Computed properties of Ag2SnTe3 (Fdd2)

The starting structure is a calculated one from the Alexandria database (agm005756305).

Structure relaxed by PBEsol in our DFT code. Also run on that structure: the hybrid HSE06 (our DFT code) and the hybrid HISS (our DFT code). Relaxed separately: the machine-learned potential PET-OMat-S.

Computing times, on virtual CPUs of a shared AMD EPYC server
Method | k-points | One run
PBEsol (our DFT code) | 3×3×3 | 97 s on 2 CPUs
r2SCAN (VASP) | 3×3×3 | not given
HSE06 (our DFT code) | 2×2×2 | 1.9 min on 4 CPUs
HISS (our DFT code) | 2×2×2 | 2.4 min on 4 CPUs
PET-OMat-S | n/a | under 1 s on 1 CPU
One run is the wall time to compute the 24-atom cell from scratch, at fixed geometry with those k-points, plus any analysis of its bands, orbitals and charges, which differs between methods. Semilocal runs correct the energies, forces and stresses of HSE06 (our DFT code) and HISS (our DFT code) for a coarse k-mesh, and a single run's time leaves them out.

Spin-orbit coupling is left out of the properties listed below, though the crystal holds Te. HISS is a doubly range-separated hybrid on PBE, with exact exchange only at middle range. The HSE06 k-mesh is coarse, which can put its gap about 0.1 eV off.

data_Ag2SnTe3
_symmetry_space_group_name_H-M 'Fdd2'
_symmetry_Int_Tables_number 43
_cell_length_a 9.042
_cell_length_b 27.091
_cell_length_c 12.683
_cell_angle_alpha 90
_cell_angle_beta 90
_cell_angle_gamma 90
loop_
_atom_site_label
_atom_site_fract_x
_atom_site_fract_y
_atom_site_fract_z
Ag1 0 0 0.0009
Ag2 0 0 0.51
Ag3 0.0138 0.3297 0.0094
Sn1 0.0141 0.1665 0.0076
Te1 0.2448 0.1695 0.3874
Te2 0.0041 0.085 0.6234
Te3 0.2459 0.0012 0.3856

Ag has 4 Te at 2.72 to 2.80 Å; Sn has 4 Te at 2.76 to 2.87 Å.

At 0 K, PBEsol finds no imaginary vibration at the zone centre.

Property | Method and value
Band gap (eV) | PBEsol gives 0.00, HSE06 gives 0.21, HISS gives 0.47
Formation energy (eV/atom) | PBEsol gives −0.073, PET-OMat-S gives −0.153
Volume per atom (Å³) | PBEsol gives 32.36, PET-OMat-S gives 34.46
Bulk modulus (GPa) | PBEsol gives 44, PET-OMat-S gives 35
Harmonic-mean electron mass (m_e) | HISS gives 0.068
Harmonic-mean hole mass (m_e) | HISS gives 0.17
Shear modulus (GPa) | PBEsol gives 13, PET-OMat-S gives 11

It has no band gap in PBEsol.